Relaxed structures: HfSnSi2O8

One point defect at a time was put into HfSnSi2O8: Sn vacancy; Si-on-Sn antisite. The perfect cell has 48 atoms. Its lattice was held, and the atoms relaxed.

A neutral Sn vacancy in HfSnSi2O8 (I-4m2), 48-atom cell, spin-polarized, relaxed in PBE (VASP):
{"group": "I-42m", "cell": {"a": 9.345, "c": 12.11}, "sites": [["Hf", "8i", 0.248, 0.248, 0.3794], ["O", "8i", 0.0944, 0.0944, 0.8409], ["O", "8i", 0.0996, 0.0996, 0.3247], ["O", "8i", 0.1545, 0.1545, 0.0363], ["O", "8i", 0.1624, 0.1624, 0.5328], ["O", "16j", 0.0923, 0.4063, 0.9108], ["O", "16j", 0.1569, 0.3413, 0.7173], ["Si", "4c", 0, 0.5, 0], ["Si", "4e", 0, 0, 0.2481], ["Si", "8i", 0.2482, 0.2482, 0.1257], ["Sn", "2a", 0, 0, 0], ["Sn", "4d", 0, 0.5, 0.25]]}

A neutral Si-on-Sn antisite in HfSnSi2O8 (I-4m2), 48-atom cell, relaxed in PBE (VASP):
{"group": "Fmm2", "cell": {"a": 13.216, "b": 13.216, "c": 12.11}, "sites": [["Hf", "8c", 0, 0.2434, 0.2533], ["Hf", "8d", 0.25, 0, 0.501], ["O", "8c", 0, 0.0921, 0.7742], ["O", "8c", 0, 0.1002, 0.3087], ["O", "8c", 0, 0.1348, 0.0891], ["O", "8c", 0, 0.1752, 0.5919], ["O", "8d", 0.0886, 0, 0.9608], ["O", "8d", 0.0917, 0, 0.4788], ["O", "8d", 0.1356, 0, 0.1547], ["O", "8d", 0.1747, 0, 0.6605], ["O", "16e", 0.0918, 0.2345, 0.9088], ["O", "16e", 0.1568, 0.2474, 0.2155], ["O", "16e", 0.2381, 0.0904, 0.3428], ["O", "16e", 0.2495, 0.1569, 0.0355], ["Si", "4a", 0, 0, 0.0828], ["Si", "4a", 0, 0, 0.3831], ["Si", "4a", 0, 0, 0.864], ["Si", "8b", 0.25, 0.25, 0.1256], ["Si", "8c", 0, 0.2336, 0.0012], ["Si", "8d", 0.2295, 0, 0.2476], ["Sn", "4a", 0, 0, 0.6248], ["Sn", "8b", 0.25, 0.25, 0.3751]]}
